Relaxed structures: CoPt4Ni4

In CoPt4Ni4, a fraction x of the Pt atoms was replaced by Pd. Every composition used one cell of 9 atoms with 4 of these sites, and the atoms and the lattice relaxed.

CoPt4Ni4 (I4/mmm), spin-polarized, relaxed in PBEsol:
{"group": "I4/mmm", "cell": {"a": 7.911, "c": 3.654}, "sites": [["Co", "2a", 0, 0, 0], ["Ni", "8i", 0, 0.3394, 0], ["Pt", "8h", 0.1657, 0.1657, 0.5]]}

CoPdPt3Ni4 (Fmm2), spin-polarized, relaxed in PBEsol:
{"group": "Fmm2", "cell": {"a": 3.649, "b": 11.166, "c": 11.17}, "sites": [["Co", "4a", 0, 0, 0.9972], ["Ni", "8c", 0, 0.17, 0.831], ["Ni", "8c", 0, 0.171, 0.1701], ["Pd", "4a", 0, 0, 0.6659], ["Pt", "4a", 0, 0, 0.3335], ["Pt", "8c", 0, 0.1652, 0.5007]]}

CoPd2Pt2Ni4 (Imm2), spin-polarized, relaxed in PBEsol:
{"group": "Imm2", "cell": {"a": 3.642, "b": 7.88, "c": 7.886}, "sites": [["Co", "2a", 0, 0, 0.0061], ["Ni", "2a", 0, 0, 0.3385], ["Ni", "2a", 0, 0, 0.6567], ["Ni", "4d", 0, 0.3404, 0.9999], ["Pd", "4d", 0, 0.3355, 0.3341], ["Pt", "4d", 0, 0.3331, 0.6653]]}

CoPd3PtNi4 (Fmm2), spin-polarized, relaxed in PBEsol:
{"group": "Fmm2", "cell": {"a": 3.631, "b": 11.124, "c": 11.148}, "sites": [["Co", "4a", 0, 0, 0.0032], ["Ni", "8c", 0, 0.1694, 0.1708], ["Ni", "8c", 0, 0.1707, 0.8278], ["Pd", "4a", 0, 0, 0.3355], ["Pd", "8c", 0, 0.1662, 0.4992], ["Pt", "4a", 0, 0, 0.6655]]}

CoPd4Ni4 (I4/mmm), spin-polarized, relaxed in r2SCAN:
{"group": "I4/mmm", "cell": {"a": 7.914, "c": 3.678}, "sites": [["Co", "2a", 0, 0, 0], ["Ni", "8i", 0, 0.3441, 0], ["Pd", "8h", 0.1662, 0.1662, 0.5]]}

CoPd4Ni4 (I4/mmm), spin-polarized, relaxed in PBEsol:
{"group": "I4/mmm", "cell": {"a": 7.866, "c": 3.619}, "sites": [["Co", "2a", 0, 0, 0], ["Ni", "8i", 0, 0.3423, 0], ["Pd", "8h", 0.1655, 0.1655, 0.5]]}
